Relaxed structures: Hf9SeS17

A second Se atom was put on S sites at different distances from the first, in Se-doped HfS2. All runs used one cell of 27 atoms, in which the atoms and the lattice relaxed.

Hf9SeS17 (R3m), relaxed in HSE06+D3 (VASP):
{"group": "R3m", "cell": {"a": 10.867, "c": 18.18}, "sites": [["Hf", "9b", 0.1091, 0.5546, 0.555], ["Hf", "9b", 0.1108, 0.5554, 0.8888], ["Hf", "9b", 0.111, 0.222, 0.5549], ["S", "3a", 0, 0, 0.3006], ["S", "3a", 0, 0, 0.6337], ["S", "9b", 0.2212, 0.1106, 0.8103], ["S", "9b", 0.2218, 0.1109, 0.1432], ["S", "9b", 0.2222, 0.4444, 0.1429], ["S", "18c", 0.001, 0.3338, 0.3006], ["Se", "3a", 0, 0, 0.9772]]}

Hf9SeS17 (R3m), relaxed in rVV10 (our DFT code):
{"group": "R3m", "cell": {"a": 11.034, "c": 17.74}, "sites": [["Hf", "9b", 0.1092, 0.5546, 0.5542], ["Hf", "9b", 0.1107, 0.5553, 0.8894], ["Hf", "9b", 0.111, 0.2219, 0.5549], ["S", "3a", 0, 0, 0.3041], ["S", "3a", 0, 0, 0.6367], ["S", "9b", 0.2212, 0.1106, 0.1405], ["S", "9b", 0.2214, 0.1107, 0.8068], ["S", "9b", 0.2221, 0.4441, 0.1399], ["S", "18c", 0, 0.3327, 0.6369], ["Se", "3a", 0, 0, 0.9803]]}

Hf9SeS17 (R3m), relaxed in r2SCAN+D3(BJ) (our DFT code):
{"group": "R3m", "cell": {"a": 10.917, "c": 17.825}, "sites": [["Hf", "9b", 0.1092, 0.5546, 0.5547], ["Hf", "9b", 0.1108, 0.5554, 0.889], ["Hf", "9b", 0.111, 0.222, 0.5549], ["S", "3a", 0, 0, 0.3024], ["S", "3a", 0, 0, 0.6354], ["S", "9b", 0.2214, 0.1107, 0.8085], ["S", "9b", 0.2215, 0.1108, 0.1418], ["S", "9b", 0.2221, 0.4443, 0.1413], ["S", "18c", 0.0008, 0.3339, 0.3022], ["Se", "3a", 0, 0, 0.9785]]}

Hf9Se2S16 (C2/m), close pair, relaxed in HSE06+D3 (VASP):
{"group": "C2/m", "cell": {"a": 13.665, "b": 10.886, "c": 8.788, "beta": 106.97}, "sites": [["Hf", "2c", 0, 0, 0.5], ["Hf", "4h", 0, 0.3336, 0.5], ["Hf", "4i", 0.1659, 0.5, 0.8333], ["Hf", "8j", 0.1675, 0.1683, 0.8338], ["S", "4i", 0.1345, 0.5, 0.5341], ["S", "4i", 0.2, 0.5, 0.1331], ["S", "8j", 0.0318, 0.3341, 0.799], ["S", "8j", 0.1344, 0.1667, 0.5356], ["S", "8j", 0.1995, 0.1664, 0.1332], ["Se", "4i", 0.0225, 0, 0.8091]]}

Hf9Se2S16 (C2/m), close pair, relaxed in rVV10 (our DFT code):
{"group": "C2/m", "cell": {"a": 13.458, "b": 11.055, "c": 8.757, "beta": 104.91}, "sites": [["Hf", "2c", 0, 0, 0.5], ["Hf", "4h", 0, 0.3337, 0.5], ["Hf", "4i", 0.1652, 0.5, 0.8336], ["Hf", "8j", 0.1687, 0.1684, 0.8325], ["S", "4i", 0.1374, 0.5, 0.5313], ["S", "4i", 0.1963, 0.5, 0.1368], ["S", "8j", 0.0289, 0.3335, 0.802], ["S", "8j", 0.1374, 0.1667, 0.5316], ["S", "8j", 0.1966, 0.1657, 0.1355], ["Se", "4i", 0.0199, 0, 0.8124]]}

Hf9Se2S16 (C2/m), close pair, relaxed in r2SCAN+D3(BJ) (our DFT code):
{"group": "C2/m", "cell": {"a": 13.478, "b": 10.938, "c": 8.722, "beta": 105.68}, "sites": [["Hf", "2c", 0, 0, 0.5], ["Hf", "4h", 0, 0.3337, 0.5], ["Hf", "4i", 0.1657, 0.5, 0.8335], ["Hf", "8j", 0.168, 0.1683, 0.8332], ["S", "4i", 0.136, 0.5, 0.5324], ["S", "4i", 0.1981, 0.5, 0.1352], ["S", "8j", 0.0304, 0.3338, 0.8008], ["S", "8j", 0.1359, 0.1667, 0.5333], ["S", "8j", 0.198, 0.1661, 0.1346], ["Se", "4i", 0.0216, 0, 0.8107]]}

Hf9Se2S16 (C2/m), middle pair, relaxed in HSE06+D3 (VASP):
{"group": "C2/m", "cell": {"a": 13.7, "b": 10.886, "c": 8.749, "beta": 106.77}, "sites": [["Hf", "2b", 0, 0.5, 0], ["Hf", "4g", 0, 0.1671, 0], ["Hf", "4i", 0.1663, 0, 0.3311], ["Hf", "8j", 0.1661, 0.332, 0.3322], ["S", "4i", 0.034, 0.5, 0.3008], ["S", "4i", 0.1335, 0, 0.0324], ["S", "8j", 0.0326, 0.1671, 0.2996], ["S", "8j", 0.1335, 0.3332, 0.0315], ["S", "8j", 0.1995, 0.3349, 0.6323], ["Se", "4i", 0.1893, 0, 0.6439]]}

Hf9Se2S16 (C2/m), middle pair, relaxed in rVV10 (our DFT code):
{"group": "C2/m", "cell": {"a": 13.487, "b": 11.054, "c": 8.722, "beta": 104.73}, "sites": [["Hf", "2b", 0, 0.5, 0], ["Hf", "4g", 0, 0.1674, 0], ["Hf", "4i", 0.1676, 0, 0.33], ["Hf", "8j", 0.1655, 0.3321, 0.3328], ["S", "4i", 0.0305, 0.5, 0.3039], ["S", "4i", 0.1364, 0, 0.0289], ["S", "8j", 0.03, 0.1666, 0.3024], ["S", "8j", 0.1366, 0.3334, 0.0289], ["S", "8j", 0.1961, 0.3343, 0.6355], ["Se", "4i", 0.186, 0, 0.6466]]}

Hf9Se2S16 (C2/m), middle pair, relaxed in r2SCAN+D3(BJ) (our DFT code):
{"group": "C2/m", "cell": {"a": 13.5, "b": 10.937, "c": 8.689, "beta": 105.5}, "sites": [["Hf", "2b", 0, 0.5, 0], ["Hf", "4g", 0, 0.1672, 0], ["Hf", "4i", 0.1668, 0, 0.3306], ["Hf", "8j", 0.1659, 0.332, 0.3325], ["S", "4i", 0.0321, 0.5, 0.3025], ["S", "4i", 0.1351, 0, 0.0306], ["S", "8j", 0.0311, 0.1668, 0.3012], ["S", "8j", 0.1352, 0.3333, 0.0301], ["S", "8j", 0.1977, 0.3346, 0.6341], ["Se", "4i", 0.1879, 0, 0.645]]}

Hf9Se2S16 (R3m), far pair, relaxed in HSE06+D3 (VASP):
{"group": "R3m", "cell": {"a": 10.887, "c": 18.256}, "sites": [["Hf", "9b", 0.1088, 0.5544, 0.8882], ["Hf", "9b", 0.1093, 0.5547, 0.5544], ["Hf", "9b", 0.1111, 0.5555, 0.2215], ["S", "3a", 0, 0, 0.6329], ["S", "9b", 0.2207, 0.1104, 0.1438], ["S", "9b", 0.2212, 0.1106, 0.8101], ["S", "9b", 0.2218, 0.1109, 0.4763], ["S", "18c", 0.0005, 0.3328, 0.6331], ["Se", "3a", 0, 0, 0.3097], ["Se", "3a", 0, 0, 0.9762]]}

Hf9Se2S16 (R3m), far pair, relaxed in rVV10 (our DFT code):
{"group": "R3m", "cell": {"a": 11.054, "c": 17.827}, "sites": [["Hf", "9b", 0.1087, 0.5543, 0.8881], ["Hf", "9b", 0.1094, 0.5547, 0.5536], ["Hf", "9b", 0.111, 0.5555, 0.222], ["S", "3a", 0, 0, 0.6363], ["S", "9b", 0.2205, 0.1102, 0.1408], ["S", "9b", 0.2216, 0.1108, 0.4737], ["S", "9b", 0.2217, 0.1108, 0.8068], ["S", "18c", 0.0001, 0.334, 0.3027], ["Se", "3a", 0, 0, 0.3133], ["Se", "3a", 0, 0, 0.9793]]}

Hf9Se2S16 (R3m), far pair, relaxed in r2SCAN+D3(BJ) (our DFT code):
{"group": "R3m", "cell": {"a": 10.937, "c": 17.899}, "sites": [["Hf", "9b", 0.1088, 0.5544, 0.8881], ["Hf", "9b", 0.1094, 0.5547, 0.5541], ["Hf", "9b", 0.111, 0.5555, 0.2217], ["S", "3a", 0, 0, 0.6347], ["S", "9b", 0.2207, 0.1103, 0.1422], ["S", "9b", 0.2215, 0.1107, 0.8084], ["S", "9b", 0.2217, 0.1109, 0.4749], ["S", "18c", 0.0004, 0.3342, 0.3014], ["Se", "3a", 0, 0, 0.3112], ["Se", "3a", 0, 0, 0.9776]]}
